Crystal record: CaCu2Ga (R-3m)

This crystal was modelled from CaCu2Al (R-3m) by replacing Al by Ga.

Method
Our DFT code relaxed the cell in r2SCAN, with our DFT code's soft PAW datasets, plane waves to 500 eV, Gaussian smearing of 0.1 eV. That geometry also served for RPA@r2SCAN (VASP). A copy was also relaxed with the hybrid HSE06 (our DFT code) and PBEsol (our DFT code).

Computing times, on virtual CPUs of a shared AMD EPYC server
Method | k-points | One run
r2SCAN (our DFT code) | 10×10×10 | 39 s on 1 CPU
PBEsol (our DFT code) | 10×10×10 | 24 s on 1 CPU
r2SCAN+D4 (our DFT code) | 10×10×10 | 29 s on 1 CPU
OFR2 (VASP) | 10×10×10 | not given
HSE06 (our DFT code) | 8×8×8 | 39 s on 4 CPUs
RPA@r2SCAN (VASP) | n/a | not given
One run is the wall time to compute the 4-atom cell from scratch, at fixed geometry with those k-points, plus any analysis of its bands, orbitals and charges, which differs between methods. The RPA's time for a cell covers about twenty starts of its program, on the primitive cell and several k-meshes, which count as one run.

The RPA's numerical error is about 5 meV per atom in a crystal with a clear gap and 15 in one without, or at times three times that, so it doesn't resolve smaller differences. The Fermi velocity is from interpolated bands, which at times puts it 10 to 20% too low. HSE06 tends to make a metal's bands too wide and its moments too large, so a GGA is often nearer to measurement. The density of states is a broadened average over interpolated bands, and can be 20% or more from the value at the Fermi level itself.

Structure
The crystal is trigonal (R-3m). Its primitive cell in fractional coordinates:
a, b, c = 4.198, 4.198, 5.52 Å; α, β, γ = 90°, 112.35°, 120°
Ga 0 0.5 0.5
Ca 0 0 0
Cu 0.3833 0.1917 0.575
Cu 0.6167 0.8083 0.425

Properties
Property | r2SCAN | HSE06 | PBEsol | RPA@r2SCAN
Formation energy (eV/atom) | −0.293 | −0.284 | −0.266 | −0.238
Volume per atom (Å³) | 18.92 | 19.52 | 18.50 | n/a
Bulk modulus (GPa) | 63 | 56 | 63 | n/a
Density of states at E_F (states/eV per atom) | 0.39 | 0.34 | 0.43 | n/a
Shear modulus (GPa) | 33 | 31 | 34 | n/a
Debye temperature from elasticity (K) | 315 | 307 | 315 | n/a
Highest phonon at Γ (cm⁻¹) | n/a | 222 | 240 | n/a
Mean Fermi velocity (10⁵ m/s) | 7.6 | 8.8 | 7.2 | n/a

It has no band gap in r2SCAN. It has none in HSE06 either.

Stability
At 0 K, PBEsol finds no imaginary vibration at the zone centre.